Relaxed structures: ZrCl3

In ZrCl3, one Zr atom in 6 was replaced by V or Ta. All runs used one cell of 24 atoms, in which the atoms and the lattice relaxed.

ZrCl3 (P63/mcm), relaxed in PBE+D3(BJ) (GPAW):
{"group": "P6_3/mcm", "cell": {"a": 6.307, "c": 5.997}, "sites": [["Cl", "6g", 0, 0.3249, 0.25], ["Zr", "2b", 0, 0, 0]]}

V substituting for Zr in ZrCl3 (P63/mcm), 1 in 6, spin-polarized, relaxed in PBE+D3(BJ) (GPAW):
{"group": "R-3m", "cell": {"a": 10.871, "c": 17.962}, "sites": [["Cl", "18h", 0.1053, 0.2105, 0.0808], ["Cl", "18h", 0.1081, 0.2162, 0.4167], ["Cl", "18h", 0.1082, 0.2164, 0.7506], ["V", "3a", 0, 0, 0], ["Zr", "3b", 0, 0, 0.5], ["Zr", "6c", 0, 0, 0.1638], ["Zr", "6c", 0, 0, 0.3317]]}

Ta substituting for Zr in ZrCl3 (P63/mcm), 1 in 6, relaxed in PBE+D3(BJ) (GPAW):
{"group": "R-3m", "cell": {"a": 10.911, "c": 17.763}, "sites": [["Cl", "18h", 0.1082, 0.2163, 0.7531], ["Cl", "18h", 0.1084, 0.2167, 0.4159], ["Cl", "18h", 0.1089, 0.2179, 0.0778], ["Ta", "3a", 0, 0, 0], ["Zr", "3b", 0, 0, 0.5], ["Zr", "6c", 0, 0, 0.1616], ["Zr", "6c", 0, 0, 0.3313]]}
